Relaxed structures: SnO

In SnO, every Sn atom was replaced by Ni or Ge. Each began in the structure of SnO, and the atoms and the lattice relaxed within its symmetry.

SnO (Cmce), unstable to distortion according to a learned potential, relaxed in rVV10:
{"group": "Cmce", "cell": {"a": 4.62, "b": 5.314, "c": 12.235}, "sites": [["O", "8f", 0, 0.2189, 0.9365], ["Sn", "8f", 0, 0.1837, 0.1143]]}

GeO (Cmce), unstable to distortion according to a learned potential, relaxed in rVV10:
{"group": "Cmce", "cell": {"a": 4.575, "b": 4.872, "c": 11.205}, "sites": [["Ge", "8f", 0, 0.1772, 0.1103], ["O", "8f", 0, 0.2213, 0.9354]]}

NiO (Cmce), held on the lattice of SnO, spin-polarized, relaxed in rVV10:
{"group": "Cmce", "cell": {"a": 4.619, "b": 5.316, "c": 12.241}, "sites": [["Ni", "8f", 0, 0.183, 0.077], ["O", "8f", 0, 0.1916, 0.9187]]}
